Relaxed structures: ZnS

Biaxial strain was applied to ZnS in the (11-20) plane. Positive strain is tensile. The atoms and the rest of the lattice relaxed, so that the only stress is the imposed one.

ZnS (P63mc), -0.8% biaxial strain in the (11-20) plane, relaxed in PBEsol (VASP):
{"group": "Cmc2_1", "cell": {"a": 3.815, "b": 6.508, "c": 49.115}, "sites": [["S", "4a", 0, 0.0013, 0.2031], ["S", "4a", 0, 0.0024, 0.5156], ["S", "4a", 0, 0.004, 0.3905], ["S", "4a", 0, 0.331, 0.828], ["S", "4a", 0, 0.3326, 0.0781], ["S", "4a", 0, 0.333, 0.6406], ["S", "4a", 0, 0.335, 0.2655], ["S", "4a", 0, 0.3399, 0.453], ["Zn", "4a", 0, 0.0003, 0.7501], ["Zn", "4a", 0, 0.0027, 0.5627], ["Zn", "4a", 0, 0.0044, 0.4375], ["Zn", "4a", 0, 0.3315, 0.875], ["Zn", "4a", 0, 0.3317, 0.1252], ["Zn", "4a", 0, 0.3336, 0.3126], ["Zn", "4a", 0, 0.334, 0.6876], ["Zn", "4a", 0, 0.3378, 0.5001]]}

ZnS (P63mc), +0.8% biaxial strain in the (11-20) plane, relaxed in PBEsol (VASP):
{"group": "Cmc2_1", "cell": {"a": 3.765, "b": 6.613, "c": 49.907}, "sites": [["S", "4a", 0, 0.001, 0.2032], ["S", "4a", 0, 0.0013, 0.5158], ["S", "4a", 0, 0.0026, 0.3907], ["S", "4a", 0, 0.3287, 0.9531], ["S", "4a", 0, 0.3323, 0.7657], ["S", "4a", 0, 0.3334, 0.5783], ["S", "4a", 0, 0.3338, 0.1407], ["S", "4a", 0, 0.3346, 0.3282], ["Zn", "4a", 0, 0.0007, 0.7499], ["Zn", "4a", 0, 0.0018, 0.5625], ["Zn", "4a", 0, 0.0028, 0.4373], ["Zn", "4a", 0, 0.3304, 0.9999], ["Zn", "4a", 0, 0.3327, 0.1874], ["Zn", "4a", 0, 0.3339, 0.8124], ["Zn", "4a", 0, 0.3341, 0.3749], ["Zn", "4a", 0, 0.3345, 0.625]]}

ZnS (P63mc), +1.6% biaxial strain in the (11-20) plane, relaxed in PBEsol (VASP):
{"group": "Cmc2_1", "cell": {"a": 3.743, "b": 6.666, "c": 50.303}, "sites": [["S", "4a", 0, 0.002, 0.2033], ["S", "4a", 0, 0.0031, 0.5159], ["S", "4a", 0, 0.0053, 0.3907], ["S", "4a", 0, 0.3243, 0.9532], ["S", "4a", 0, 0.3311, 0.7658], ["S", "4a", 0, 0.3337, 0.5783], ["S", "4a", 0, 0.3342, 0.1408], ["S", "4a", 0, 0.3361, 0.3283], ["Zn", "4a", 0, 0.001, 0.7499], ["Zn", "4a", 0, 0.0037, 0.5624], ["Zn", "4a", 0, 0.0053, 0.4373], ["Zn", "4a", 0, 0.3268, 0.9999], ["Zn", "4a", 0, 0.3321, 0.1874], ["Zn", "4a", 0, 0.3341, 0.8123], ["Zn", "4a", 0, 0.3351, 0.3748], ["Zn", "4a", 0, 0.3359, 0.6249]]}

ZnS (P63mc), +1.6% biaxial strain in the (11-20) plane, other dimensions held, relaxed in PBEsol (VASP):
{"group": "Cmc2_1", "cell": {"a": 3.788, "b": 6.666, "c": 50.303}, "sites": [["S", "4a", 0, 0.001, 0.2032], ["S", "4a", 0, 0.0015, 0.5158], ["S", "4a", 0, 0.0026, 0.3907], ["S", "4a", 0, 0.3288, 0.9531], ["S", "4a", 0, 0.332, 0.7657], ["S", "4a", 0, 0.3336, 0.1407], ["S", "4a", 0, 0.3336, 0.5783], ["S", "4a", 0, 0.3347, 0.3282], ["Zn", "4a", 0, 0.0004, 0.7499], ["Zn", "4a", 0, 0.0021, 0.5625], ["Zn", "4a", 0, 0.0024, 0.4373], ["Zn", "4a", 0, 0.3299, 0.9999], ["Zn", "4a", 0, 0.3326, 0.1874], ["Zn", "4a", 0, 0.334, 0.8124], ["Zn", "4a", 0, 0.3341, 0.3749], ["Zn", "4a", 0, 0.335, 0.625]]}
